Relaxed structures: BaSrZrTiO6

In BaSrZrTiO6, one Zr atom in 4 was replaced by V, In or Hf. All runs used one cell of 40 atoms, in which the atoms and the lattice relaxed.

V substituting for Zr in BaSrZrTiO6 (P42/m), 1 in 4, spin-polarized, relaxed in PBEsol:
{"group": "C2/m", "cell": {"a": 11.335, "b": 16.072, "c": 8.023, "beta": 134.92}, "sites": [["Ba", "8j", 0.2451, 0.378, 0.5005], ["O", "4g", 0, 0.1212, 0], ["O", "4g", 0, 0.3788, 0], ["O", "4h", 0, 0.1304, 0.5], ["O", "4h", 0, 0.3853, 0.5], ["O", "4i", 0.0047, 0, 0.7614], ["O", "4i", 0.0051, 0.5, 0.7565], ["O", "4i", 0.2434, 0.5, 0.2411], ["O", "4i", 0.2487, 0, 0.2455], ["O", "8j", 0.0021, 0.256, 0.2611], ["O", "8j", 0.2411, 0.2561, 0.7479], ["Sr", "8j", 0.2374, 0.3804, 0.9752], ["Ti", "2a", 0, 0, 0], ["Ti", "2b", 0, 0.5, 0], ["Ti", "4h", 0, 0.2461, 0.5], ["V", "2d", 0, 0.5, 0.5], ["Zr", "2c", 0, 0, 0.5], ["Zr", "4g", 0, 0.25, 0]]}

Hf substituting for Zr in BaSrZrTiO6 (P42/m), 1 in 4, relaxed in PBEsol:
{"group": "C2/m", "cell": {"a": 11.405, "b": 16.162, "c": 8.064, "beta": 134.99}, "sites": [["Ba", "8j", 0.25, 0.1249, 0.4999], ["Hf", "2a", 0, 0, 0], ["O", "4g", 0, 0.128, 0], ["O", "4g", 0, 0.3712, 0], ["O", "4h", 0, 0.1213, 0.5], ["O", "4h", 0, 0.3787, 0.5], ["O", "4i", 0.0204, 0, 0.764], ["O", "4i", 0.0206, 0.5, 0.7633], ["O", "4i", 0.2425, 0, 0.7285], ["O", "4i", 0.2435, 0.5, 0.7295], ["O", "8j", 0.0161, 0.2498, 0.2587], ["O", "8j", 0.2428, 0.2498, 0.2201], ["Sr", "8j", 0.2496, 0.1248, 0.9999], ["Ti", "2c", 0, 0, 0.5], ["Ti", "2d", 0, 0.5, 0.5], ["Ti", "4g", 0, 0.2498, 0], ["Zr", "2b", 0, 0.5, 0], ["Zr", "4h", 0, 0.25, 0.5]]}
